Relaxed structures: NbZrSi2O8

Biaxial strain was applied to NbZrSi2O8 in the (110) plane. Positive strain is tensile. The atoms and the rest of the lattice relaxed, so that the only stress is the imposed one.

NbZrSi2O8 (I-4m2), -3% biaxial strain in the (110) plane, relaxed in PBEsol (VASP):
{"group": "F222", "cell": {"a": 5.746, "b": 9.045, "c": 9.696}, "sites": [["Nb", "4a", 0, 0, 0], ["O", "16k", 0.067, 0.1545, 0.8405], ["O", "16k", 0.1884, 0.0931, 0.4118], ["Si", "4b", 0, 0, 0.5], ["Si", "4d", 0.25, 0.25, 0.75], ["Zr", "4c", 0.25, 0.25, 0.25]]}

NbZrSi2O8 (I-4m2), -1.5% biaxial strain in the (110) plane, relaxed in PBEsol (VASP):
{"group": "F222", "cell": {"a": 5.835, "b": 9.185, "c": 9.509}, "sites": [["Nb", "4a", 0, 0, 0], ["O", "16k", 0.0668, 0.1562, 0.8416], ["O", "16k", 0.1882, 0.0915, 0.4106], ["Si", "4b", 0, 0, 0.5], ["Si", "4d", 0.25, 0.25, 0.75], ["Zr", "4c", 0.25, 0.25, 0.25]]}

NbZrSi2O8 (I-4m2), +1.5% biaxial strain in the (110) plane, relaxed in PBEsol (VASP):
{"group": "F222", "cell": {"a": 6.013, "b": 9.142, "c": 9.464}, "sites": [["Nb", "4a", 0, 0, 0], ["O", "16k", 0.0671, 0.1568, 0.1583], ["O", "16k", 0.1873, 0.091, 0.5897], ["Si", "4b", 0, 0, 0.5], ["Si", "4c", 0.25, 0.25, 0.25], ["Zr", "4d", 0.25, 0.25, 0.75]]}

NbZrSi2O8 (I-4m2), +3% biaxial strain in the (110) plane, relaxed in PBEsol (VASP):
{"group": "F222", "cell": {"a": 6.102, "b": 8.961, "c": 9.604}, "sites": [["Nb", "4a", 0, 0, 0], ["O", "16k", 0.0677, 0.1563, 0.1587], ["O", "16k", 0.1866, 0.0914, 0.5895], ["Si", "4b", 0, 0, 0.5], ["Si", "4c", 0.25, 0.25, 0.25], ["Zr", "4d", 0.25, 0.25, 0.75]]}

NbZrSi2O8 (I-4m2), +3% biaxial strain in the (110) plane, other dimensions held, relaxed in PBEsol (VASP):
{"group": "F222", "cell": {"a": 6.102, "b": 9.325, "c": 9.604}, "sites": [["Nb", "4a", 0, 0, 0], ["O", "16k", 0.0665, 0.158, 0.1592], ["O", "16k", 0.1877, 0.0899, 0.589], ["Si", "4b", 0, 0, 0.5], ["Si", "4c", 0.25, 0.25, 0.25], ["Zr", "4d", 0.25, 0.25, 0.75]]}
